Relaxed structures: Lu2C3N6

In Lu2C3N6, a fraction x of the Lu atoms was replaced by In. Every composition used one cell of 11 atoms with 2 of these sites, and the atoms and the lattice relaxed.

Lu2C3N6 (R32), relaxed in SCAN+rVV10 (VASP):
{"group": "R32", "cell": {"a": 6.165, "c": 14.96}, "sites": [["C", "9d", 0, 0.2884, 0], ["Lu", "6c", 0, 0, 0.1723], ["N", "18f", 0.0054, 0.4252, 0.5912]]}

Lu2C3N6 (R32), relaxed in r2SCAN+SOC (our DFT code):
{"group": "R32", "cell": {"a": 6.217, "c": 14.921}, "sites": [["C", "9d", 0, 0.2867, 0], ["Lu", "6c", 0, 0, 0.173], ["N", "18f", 0.0059, 0.4283, 0.5914]]}

Lu2C3N6 (R32), relaxed in TPSSh (VASP):
{"group": "R32", "cell": {"a": 6.114, "c": 14.952}, "sites": [["C", "9d", 0, 0.2886, 0], ["Lu", "6c", 0, 0, 0.1722], ["N", "18f", 0.005, 0.4244, 0.591]]}

LuInC3N6 (R3), relaxed in PBEsol (our DFT code):
{"group": "R3", "cell": {"a": 6.16, "c": 14.685}, "sites": [["C", "9b", 0.0714, 0.3648, 0.6661], ["In", "3a", 0, 0, 0.8281], ["Lu", "3a", 0, 0, 0.1772], ["N", "9b", 0.0129, 0.4018, 0.59], ["N", "9b", 0.138, 0.3401, 0.7421]]}

LuInC3N6 (R3), relaxed in r2SCAN+SOC (our DFT code):
{"group": "R3", "cell": {"a": 6.171, "c": 14.608}, "sites": [["C", "9b", 0.0764, 0.3592, 0.666], ["In", "3a", 0, 0, 0.8291], ["Lu", "3a", 0, 0, 0.1782], ["N", "9b", 0.0141, 0.3924, 0.59], ["N", "9b", 0.1481, 0.3386, 0.7415]]}

LuInC3N6 (R3), relaxed in TPSSh (VASP):
{"group": "R3", "cell": {"a": 6.148, "c": 14.609}, "sites": [["C", "9b", 0.0773, 0.3601, 0.666], ["In", "3a", 0, 0, 0.8293], ["Lu", "3a", 0, 0, 0.1785], ["N", "9b", 0.0144, 0.3919, 0.5898], ["N", "9b", 0.1492, 0.3394, 0.7416]]}

LuInC3N6 (R3), relaxed in HSE06 (our DFT code):
{"group": "R3", "cell": {"a": 6.21, "c": 14.617}, "sites": [["C", "9b", 0.0732, 0.3628, 0.6661], ["In", "3a", 0, 0, 0.8281], ["Lu", "3a", 0, 0, 0.1778], ["N", "9b", 0.0156, 0.3996, 0.5903], ["N", "9b", 0.1394, 0.3379, 0.7416]]}

In2C3N6 (R32), relaxed in PBEsol (our DFT code):
{"group": "R32", "cell": {"a": 6.109, "c": 14.689}, "sites": [["C", "9d", 0, 0.286, 0], ["In", "6c", 0, 0, 0.1744], ["N", "18f", 0.0084, 0.4342, 0.5901]]}

In2C3N6 (R32), relaxed in SCAN+rVV10 (VASP):
{"group": "R32", "cell": {"a": 6.058, "c": 14.721}, "sites": [["C", "9d", 0, 0.2892, 0], ["In", "6c", 0, 0, 0.1739], ["N", "18f", 0.0072, 0.4291, 0.5901]]}

In2C3N6 (R32), relaxed in r2SCAN+SOC (our DFT code):
{"group": "R32", "cell": {"a": 6.105, "c": 14.706}, "sites": [["C", "9d", 0, 0.2884, 0], ["In", "6c", 0, 0, 0.1739], ["N", "18f", 0.0073, 0.4305, 0.5903]]}

In2C3N6 (R32), relaxed in TPSSh (VASP):
{"group": "R32", "cell": {"a": 6.157, "c": 14.696}, "sites": [["C", "9d", 0, 0.2859, 0], ["In", "6c", 0, 0, 0.1744], ["N", "18f", 0.0085, 0.4331, 0.5903]]}

In2C3N6 (R32), relaxed in HSE06 (our DFT code):
{"group": "R32", "cell": {"a": 6.127, "c": 14.629}, "sites": [["C", "9d", 0, 0.2871, 0], ["In", "6c", 0, 0, 0.1744], ["N", "18f", 0.0077, 0.4321, 0.5904]]}
